Relaxed structures: GeSi2N4

In GeSi2N4, one N atom in 16 (site 2 of 4) was replaced by C, O or Se. All runs used one cell of 28 atoms, in which the atoms and the lattice relaxed.

C substituting for N (site 2 of 4) in GeSi2N4 (Cc), 1 in 16, spin-polarized, relaxed in PBE (VASP):
28
Lattice="0.0495 -3.7838 5.4089 -4.6943 -3.8527 -2.7492 4.6904 -3.8903 -2.6889" pbc="T T T"
Ge -0.609 -6.294 -4.419
N -0.021 -9.24 -2.702
N 0.029 -6.38 -2.661
N 4.438 -4.001 -2.623
Si 1.755 -6.234 -2.355
Si -1.717 -3.356 -2.327
Ge -4.054 -5.3 -1.75
N -2.236 -4.929 -1.697
Si 1.167 -9.109 -1.404
Si -1.17 -6.287 -1.383
Si 1.183 -3.409 -1.353
N -2.047 -7.827 -1.247
N 2.065 -4.943 -1.166
N -2.045 -2.023 -1.158
N 0.336 -8.761 0.087
N -0.368 -5.935 0.132
N 0.337 -3.032 0.108
Si 2.96 -5.276 0.341
Ge 0.648 -7.212 1.02
N 2.474 -6.831 0.999
Ge -0.625 -4.316 1.004
N -2.43 -3.881 0.982
C -2.565 -6.8 1.483
N 0.047 -4.436 2.734
N 0.054 -7.308 2.779
Si 1.79 -4.322 3.026
N 2.311 -5.872 3.701
Si -1.117 -4.278 4.029

O substituting for N (site 2 of 4) in GeSi2N4 (Cc), 1 in 16, relaxed in PBE (VASP):
28
Lattice="0.0212 -3.7646 5.408 -4.7375 -3.8546 -2.7389 4.7187 -3.8566 -2.7034" pbc="T T T"
Ge -0.646 -6.281 -4.427
N -0.035 -9.236 -2.689
N 0.01 -6.367 -2.668
N 4.434 -3.984 -2.625
Si 1.734 -6.207 -2.35
Si -1.698 -3.345 -2.277
Ge -4.097 -5.294 -1.746
N -2.262 -4.895 -1.717
Si 1.131 -9.063 -1.412
Si -1.176 -6.246 -1.384
Si 1.174 -3.381 -1.363
N -2.082 -7.777 -1.215
N 2.073 -4.909 -1.169
N -2.084 -2.026 -1.162
N 0.335 -8.757 0.077
N -0.353 -5.904 0.099
N 0.316 -3.016 0.093
Si 2.971 -5.236 0.342
Ge 0.648 -7.175 0.982
N 2.476 -6.786 1
Ge -0.641 -4.313 0.99
N -2.469 -3.909 0.983
O -2.655 -6.775 1.499
N 0.016 -7.266 2.747
N 0.023 -4.402 2.747
Si 1.745 -4.292 2.998
N 2.274 -5.791 3.713
Si -1.149 -4.263 4.044

Se substituting for N (site 2 of 4) in GeSi2N4 (Cc), 1 in 16, relaxed in PBE (VASP):
28
Lattice="0.0705 -3.8277 5.4492 -4.7969 -3.942 -2.8178 4.7929 -3.9961 -2.7343" pbc="T T T"
N -0.053 -9.409 -2.825
N 0.016 -6.515 -2.764
N 4.461 -4.133 -2.655
Si 1.749 -6.298 -2.398
Ge -4.13 -5.415 -1.856
Si -1.51 -3.529 -1.943
N 2.239 -7.838 -1.764
N -2.242 -5.094 -1.625
Si 1.005 -9.009 -1.512
N -2.081 -8.049 -1.379
Si -1.148 -6.474 -1.429
Si 1.254 -3.511 -1.349
N 2.125 -5.035 -1.207
N -2.079 -2.035 -1.134
N -0.195 -6.064 -0.017
N 0.304 -8.897 0.058
N 0.32 -3.093 0.063
Si 3.022 -5.421 0.266
Ge -0.558 -10.304 0.905
Ge -0.7 -4.448 0.878
Ge 0.693 -7.34 0.994
N 2.563 -6.985 0.952
Se -2.535 -6.896 1.494
N 0.017 -4.537 2.677
N 0.16 -7.453 2.812
Si 1.761 -4.604 2.844
N 2.38 -6.003 3.698
Si -1.112 -4.327 4.041
